Crystal record: Pd8Si (I4/mmm)

The starting structure is a calculated one from the Alexandria database (agm002382952).

Structure relaxed by r2SCAN in the program VASP. Relaxed separately: PBEsol (GPAW), the machine-learned potential PET-MAD-S 1.6 and SOGGA (VASP).

Computing times, on virtual CPUs of a shared Intel Xeon server
Method | k-points | One run
r2SCAN (VASP) | 9×9×9 | not given
PBEsol (GPAW) | 9×9×9 | 2.6 min on 6 CPUs
SOGGA (VASP) | 9×9×9 | not given
PET-MAD-S 1.6 | n/a | under 1 s on 1 CPU
One run is the wall time to compute the 9-atom cell from scratch, at fixed geometry with those k-points, plus any analysis of its bands, orbitals and charges, which differs between methods.

A machine-learned potential finds that this structure, once disturbed, distorts and gains at least 18 meV per atom. SOGGA is a GGA for solids, which keeps the gradient expansion to second order. The density of states is a broadened average over interpolated bands, and can be 20% or more from the value at the Fermi level itself.

Formation energy (eV/atom): r2SCAN gives −0.197, PBEsol gives −0.223, PET-MAD-S 1.6 gives −0.205, SOGGA gives −0.250
Volume per atom (Å³): r2SCAN gives 14.60, PBEsol gives 14.26, PET-MAD-S 1.6 gives 14.55, SOGGA gives 14.04
Density of states within 0.4 eV of E_F (states/eV per atom): r2SCAN gives 0.95, PBEsol gives 0.99, SOGGA gives 0.97

It has no band gap in r2SCAN, and the states at the Fermi level are mainly Pd d.

At 0 K, PET-MAD-S 1.6 finds almost no stiffness against one strain.

The crystal is tetragonal (I4/mmm). Its primitive cell in fractional coordinates:
a, b, c = 6.116, 6.116, 6.116 Å; α, β, γ = 95.88°, 95.88°, 142.68°
Si 0 0 0
Pd 0.3377 0.3377 0.6754
Pd 0.6623 0.6623 0.3246
Pd 0.3377 0.6623 0
Pd 0.6623 0.3377 0
Pd 0 0.3277 0.3277
Pd 0 0.6723 0.6723
Pd 0.3277 0 0.3277
Pd 0.6723 0 0.6723